Relaxed structures: AlIn2Se3

A uniaxial stress strained AlIn2Se3 along [010]. Positive strain is tensile. Indices refer to the conventional cell of the ordered crystal (P1). The atoms and the rest of the lattice relaxed, so that the only stress is the imposed one.

AlIn2Se3 (P1), +1.2% uniaxial strain along [010], relaxed in HSE06+D3 (VASP):
12
Lattice="-6.8753 -0.0008 0.0168 -3.436 -5.8666 0.0093 -1.1624 1.9541 8.503" pbc="T T T"
Al -6.875 0.001 0.14
Se -5.713 -1.86 1.142
Se -2.191 -0.052 1.143
Se -9.239 -3.954 1.159
Se -6.886 -4.009 4.519
Se -3.539 -1.913 4.511
Se -6.804 0.049 4.533
Al -4.602 -0.002 5.529
In -8.047 -1.961 5.703
In -4.606 -3.908 5.941
In -4.596 0 8.222
In -8.038 -1.961 8.475

AlIn2Se3 (P1), +1.2% uniaxial strain along [010], relaxed in rev-vdW-DF2 (VASP):
12
Lattice="-6.9215 0 0.0144 -3.4585 -5.906 0.0105 -1.1678 1.964 8.321" pbc="T T T"
Al -6.923 0.004 0.217
Se -9.307 -3.962 1.228
Se -5.738 -1.873 1.21
Se -2.217 -0.064 1.217
Se -6.914 -4.035 4.32
Se -3.563 -1.944 4.319
Se -6.858 0.057 4.343
Al -4.628 -0.003 5.327
In -8.098 -1.981 5.544
In -4.637 -3.936 5.825
In -4.623 0 8.034
In -8.09 -1.979 8.332

AlIn2Se3 (P1), +1.2% uniaxial strain along [010], relaxed in r2SCAN+D3(BJ) (VASP):
12
Lattice="-6.871 -0.0006 0.0151 -3.4337 -5.861 0.0092 -1.1599 1.9512 8.3627" pbc="T T T"
Al -6.873 0.002 0.19
Se -9.237 -3.939 1.187
Se -5.701 -1.86 1.17
Se -2.197 -0.06 1.176
Se -6.87 -4.003 4.388
Se -3.535 -1.922 4.388
Se -6.805 0.054 4.41
Al -4.595 -0.001 5.382
In -8.04 -1.963 5.589
In -4.604 -3.905 5.854
In -4.59 0.002 8.073
In -8.032 -1.962 8.357

AlIn2Se3 (P1), +2.4% uniaxial strain along [010], relaxed in HSE06+D3 (VASP):
12
Lattice="-6.9568 -0.0009 0.0299 -3.4768 -5.8508 0.0173 -1.1906 1.9467 8.4795" pbc="T T T"
Al -6.955 0.002 0.153
Se -5.773 -1.854 1.146
Se -2.2 -0.049 1.141
Se -9.335 -3.945 1.173
Se -6.984 -4.001 4.522
Se -3.593 -1.907 4.505
Se -6.892 0.045 4.536
Al -4.675 -0.003 5.521
In -8.165 -1.958 5.698
In -4.68 -3.9 5.926
In -4.663 -0.001 8.214
In -8.15 -1.959 8.47

AlIn2Se3 (P1), +2.4% uniaxial strain along [010], relaxed in rev-vdW-DF2 (VASP):
12
Lattice="-7.0036 -0.0001 0.0275 -3.4995 -5.8906 0.0165 -1.1966 1.9597 8.2928" pbc="T T T"
In -7.006 -3.934 0.031
Al -7.004 0.004 0.231
Se -9.404 -3.954 1.242
Se -5.798 -1.867 1.214
Se -2.224 -0.061 1.218
Se -7.014 -4.025 4.315
Se -3.617 -1.936 4.309
Se -6.946 0.055 4.343
Al -4.702 -0.002 5.314
In -8.217 -1.976 5.534
In -4.713 -3.926 5.804
In -4.691 0.003 8.021

AlIn2Se3 (P1), +2.4% uniaxial strain along [010], relaxed in r2SCAN+D3(BJ) (VASP):
12
Lattice="-6.9524 -0.0005 0.0271 -3.4743 -5.8447 0.0156 -1.187 1.9453 8.3367" pbc="T T T"
Al -6.953 0.003 0.202
Se -9.334 -3.93 1.2
Se -5.761 -1.853 1.173
Se -2.205 -0.057 1.174
Se -6.967 -3.993 4.387
Se -3.588 -1.915 4.379
Se -6.891 0.051 4.411
Al -4.668 -0.002 5.37
In -8.156 -1.958 5.58
In -4.676 -3.894 5.836
In -4.658 0.002 8.061
In -8.143 -1.958 8.35

AlIn2Se3 (P1), +3.6% uniaxial strain along [010], relaxed in HSE06+D3 (VASP):
12
Lattice="-7.0383 -0.0011 0.0401 -3.5177 -5.8376 0.0225 -1.2151 1.9422 8.4516" pbc="T T T"
Al -7.036 0.002 0.165
Se -5.835 -1.849 1.149
Se -2.21 -0.047 1.139
Se -9.435 -3.938 1.183
Se -7.079 -3.993 4.518
Se -3.642 -1.901 4.495
Se -6.976 0.042 4.532
Al -4.745 -0.003 5.506
In -8.277 -1.953 5.685
In -4.749 -3.891 5.905
In -4.729 -0.001 8.199
In -8.259 -1.955 8.46

AlIn2Se3 (P1), +3.6% uniaxial strain along [010], relaxed in rev-vdW-DF2 (VASP):
12
Lattice="-7.0856 -0.0002 0.0389 -3.5406 -5.877 0.0228 -1.2231 1.9542 8.2606" pbc="T T T"
In -7.091 -3.927 0.049
Al -7.085 0.004 0.246
Se -5.861 -1.864 1.218
Se -2.233 -0.059 1.217
Se -9.503 -3.947 1.254
Se -7.112 -4.017 4.31
Se -3.67 -1.929 4.294
Se -7.031 0.052 4.337
Al -4.774 -0.003 5.296
In -8.333 -1.97 5.518
In -4.784 -3.917 5.781
In -4.759 0.002 8.004

AlIn2Se3 (P1), +3.6% uniaxial strain along [010], relaxed in r2SCAN+D3(BJ) (VASP):
12
Lattice="-7.0339 -0.0005 0.0376 -3.5149 -5.8301 0.0215 -1.2123 1.9395 8.3064" pbc="T T T"
Al -7.034 0.003 0.215
Se -9.433 -3.922 1.21
Se -5.823 -1.848 1.175
Se -2.215 -0.055 1.173
Se -7.062 -3.984 4.382
Se -3.638 -1.908 4.366
Se -6.975 0.048 4.406
Al -4.738 -0.002 5.355
In -8.271 -1.953 5.565
In -4.746 -3.885 5.813
In -4.723 0.002 8.045
In -8.253 -1.955 8.336

AlIn2Se3 (P1), +3.6% uniaxial strain along [010], other dimensions held, relaxed in HSE06+D3 (VASP):
12
Lattice="-7.0384 -0.0008 0.0027 -3.5175 -5.8835 0.0018 -1.1729 1.9604 8.5307" pbc="T T T"
Al -7.047 0 0.113
Se -9.457 -3.975 1.112
Se -5.859 -1.863 1.102
Se -2.231 -0.048 1.108
Se -7.037 -4.022 4.554
Se -3.597 -1.909 4.551
Se -6.931 0.045 4.566
Al -4.702 0 5.55
In -8.231 -1.964 5.71
In -4.705 -3.92 5.945
In -4.697 0 8.248
In -8.225 -1.968 8.489

AlIn2Se3 (P1), +3.6% uniaxial strain along [010], other dimensions held, relaxed in rev-vdW-DF2 (VASP):
12
Lattice="-7.0857 -0.0001 -0.0011 -3.5405 -5.9236 0.0022 -1.1766 1.9706 8.3463" pbc="T T T"
Al -7.094 0.004 0.191
Se -9.522 -3.984 1.185
Se -5.883 -1.876 1.171
Se -2.251 -0.056 1.187
Se -7.071 -4.051 4.349
Se -3.626 -1.939 4.351
Se -6.985 0.051 4.372
Al -4.73 -0.003 5.347
In -8.288 -1.984 5.543
In -4.739 -3.948 5.824
In -4.718 0.001 8.062
In -8.273 -1.984 8.341

AlIn2Se3 (P1), +3.6% uniaxial strain along [010], other dimensions held, relaxed in r2SCAN+D3(BJ) (VASP):
12
Lattice="-7.0339 -0.0006 0.0026 -3.5151 -5.8796 0.0025 -1.1721 1.958 8.3858" pbc="T T T"
Al -7.042 0.001 0.166
Se -9.451 -3.962 1.146
Se -5.845 -1.863 1.132
Se -2.232 -0.054 1.144
Se -7.027 -4.018 4.42
Se -3.599 -1.917 4.42
Se -6.934 0.049 4.441
Al -4.699 -0.001 5.403
In -8.23 -1.966 5.59
In -4.706 -3.916 5.853
In -4.69 0.001 8.099
In -8.218 -1.969 8.367
